Crystal record: Zr2N2ClBr (R3m)

The starting structure is that of ZrNBr (R-3m), with half of the Br replaced by Cl in one ordered arrangement.

How was it computed?
VASP relaxed the cell in PBE+D3(BJ), with PBE PAW potentials (N, Cl, Br, Zr_sv), a 520 eV cutoff, Gaussian smearing of 0.02 eV. That geometry also served for the hybrid HSE06 (VASP). A copy was also relaxed with the machine-learned potential PET-OMat-S+D3(BJ).

Computing times, on virtual CPUs of a shared server
Method | k-points | One run
PBE+D3(BJ) (VASP) | 8×8×8 | 4 min on 1 CPU
SCAN (VASP) | 8×8×8 | 17 min on 1 CPU
HSE06 (VASP) | 4×4×4 | 14 min on 6 CPUs
PET-OMat-S+D3(BJ) | n/a | under 1 s on 1 CPU
One run is the wall time to compute the 6-atom cell from scratch, at fixed geometry with those k-points, plus any analysis of its bands, orbitals and charges, which differs between methods.

The HSE06 k-mesh misses a band edge, which was reached by a step of 0.58 eV along the PBE+D3(BJ) bands. The formation energy's elemental references include the Br2 molecule. In PBE+D3(BJ), the conduction edge lies off the points of symmetry and was only roughly located, which at times puts the electron mass 10% or more off.

Where are the atoms?
The crystal is trigonal (R3m). Its primitive cell in POSCAR format:
Zr2N2ClBr
1.0
1.8093 3.1338 0
-1.8093 3.1338 0
0 -2.0892 9.4534
N Cl Br Zr
2 1 1 2
Direct
0.8018 0.8018 0.4054
0.196 0.196 0.5879
0.3896 0.3896 0.1687
0.6147 0.6147 0.8441
0.8783 0.8783 0.6349
0.1197 0.1197 0.359

What does the calculation predict?
Property | Method and value
Band gap (eV) | PBE+D3(BJ) gives 1.60, HSE06 gives 2.62
Formation energy (eV/atom) | PBE+D3(BJ) gives −1.893, PET-OMat-S+D3(BJ) gives −1.980
Volume per atom (Å³) | PBE+D3(BJ) gives 17.87, PET-OMat-S+D3(BJ) gives 17.84
Bulk modulus (GPa) | PET-OMat-S+D3(BJ) gives 51
Harmonic-mean electron mass (m_e) | PBE+D3(BJ) gives 0.846

In PBE+D3(BJ) the gap is indirect; the valence edge is mainly N p; the conduction edge is mainly Zr d.

What is known of its stability?
At 0 K, local-orbital LDA in the program SIESTA finds no imaginary vibration at the zone centre.